Relaxed structures: Sc3Zr3FeBi2

One point defect at a time was put into Sc3Zr3FeBi2: Sc vacancy; Sc-on-Zr antisite. The perfect cell has 27 atoms. Its lattice was held, and the atoms relaxed.

A neutral Sc vacancy in Sc3Zr3FeBi2 (P-62m), 27-atom cell, relaxed in r2SCAN:
26
Lattice="7.891 0 3.7686 -3.9455 6.8338 3.7686 -3.9455 -6.8338 3.7686" pbc="T T T"
Zr 0.889 -1.58 1.75
Zr 0.889 1.58 1.75
Zr -1.776 0 2.025
Fe 0.388 0 3.633
Fe 7.513 0 3.719
Sc -1.527 -2.609 3.812
Sc 3.073 0 3.764
Sc -1.527 2.609 3.812
Bi -0.006 -4.604 5.56
Bi -0.006 4.604 5.56
Bi -3.971 -2.258 5.708
Bi 3.914 -2.271 5.686
Zr 0.841 -1.561 5.662
Zr -1.793 0 5.743
Zr 0.841 1.561 5.662
Bi -3.971 2.258 5.708
Bi 3.914 2.271 5.686
Sc 2.353 -4.236 7.544
Sc -1.483 -2.761 7.483
Sc -1.483 2.761 7.483
Sc 2.353 4.236 7.544
Sc 3.047 0 7.569
Fe 0.288 0 7.661
Zr -1.812 0 9.235
Zr 0.894 -1.572 9.551
Zr 0.894 1.572 9.551

A neutral Sc vacancy in Sc3Zr3FeBi2 (P-62m), 27-atom cell, relaxed in PBEsol:
26
Lattice="7.8863 0 3.6258 -3.9432 6.8298 3.6258 -3.9432 -6.8298 3.6258" pbc="T T T"
Zr -1.821 0 1.787
Fe 0.266 0 3.492
Sc -1.506 -2.566 3.631
Sc 2.978 0 3.595
Fe 7.704 0 3.551
Sc -1.506 2.566 3.631
Zr -3.045 -5.216 5.293
Zr -3.045 5.216 5.293
Bi -0.024 -4.589 5.357
Bi -0.024 4.589 5.357
Bi -3.941 -2.216 5.51
Bi 3.91 -2.236 5.454
Zr 0.857 -1.569 5.465
Zr -1.771 0 5.536
Zr 0.857 1.569 5.465
Bi -3.941 2.216 5.51
Bi 3.91 2.236 5.454
Sc -1.472 -2.692 7.242
Sc -1.472 2.692 7.242
Sc 2.366 -4.154 7.253
Sc 3.019 0 7.298
Sc 2.366 4.154 7.253
Fe 0.19 0 7.414
Zr -1.856 0 9.028
Zr 0.924 -1.636 9.178
Zr 0.924 1.636 9.178

A neutral Sc-on-Zr antisite in Sc3Zr3FeBi2 (P-62m), 27-atom cell, relaxed in r2SCAN (doubtful: the cells may differ in a second way, such as a distortion that only some of them made, so their differences needn't come from the stated change):
27
Lattice="7.891 0 3.7686 -3.9455 6.8338 3.7686 -3.9455 -6.8338 3.7686" pbc="T T T"
Zr 0.831 -1.591 1.903
Zr 0.831 1.591 1.903
Zr -1.809 0 2.015
Sc -1.573 -2.697 3.777
Fe 0.273 0 3.81
Sc 3.021 0 3.794
Sc -1.573 2.697 3.777
Zr -1.797 0 5.528
Bi -0.019 -4.604 5.652
Bi -3.981 -2.256 5.657
Bi 3.916 -2.267 5.651
Zr 0.855 -1.625 5.666
Zr 0.855 1.625 5.666
Bi -3.981 2.256 5.657
Bi 3.916 2.267 5.651
Bi -0.019 4.604 5.652
Sc -1.551 -2.655 7.511
Fe -7.588 0 7.544
Sc -4.902 0 7.514
Fe 0.276 0 7.495
Sc 3.045 0 7.537
Sc -1.551 2.655 7.511
Sc 2.4 -4.216 7.557
Sc 2.4 4.216 7.557
Zr 0.839 -1.57 9.389
Sc -1.844 0 9.401
Zr 0.839 1.57 9.389

A neutral Sc-on-Zr antisite in Sc3Zr3FeBi2 (P-62m), 27-atom cell, relaxed in PBEsol:
27
Lattice="7.8863 0 3.6258 -3.9432 6.8298 3.6258 -3.9432 -6.8298 3.6258" pbc="T T T"
Zr 0.91 -1.62 1.87
Zr -1.831 0 1.899
Zr 0.91 1.62 1.87
Sc -1.549 -2.667 3.643
Sc -1.549 2.667 3.643
Fe 0.005 0 3.651
Sc 3.041 0 3.654
Bi 0.02 -4.586 5.436
Bi 3.953 -2.285 5.432
Zr 0.93 -1.626 5.423
Zr -1.86 0 5.356
Zr 0.93 1.626 5.423
Bi 3.953 2.285 5.432
Bi 0.02 4.586 5.436
Bi -3.982 -2.256 5.451
Bi -3.982 2.256 5.451
Sc -1.516 -2.648 7.219
Fe 0.073 0 7.161
Sc 3.032 0 7.222
Sc -1.516 2.648 7.219
Sc 2.439 -4.2 7.268
Fe -7.716 0 7.317
Sc -4.938 0 7.253
Sc 2.439 4.2 7.268
Zr 0.865 -1.566 9.024
Zr 0.865 1.566 9.024
Sc -1.832 0 9.053
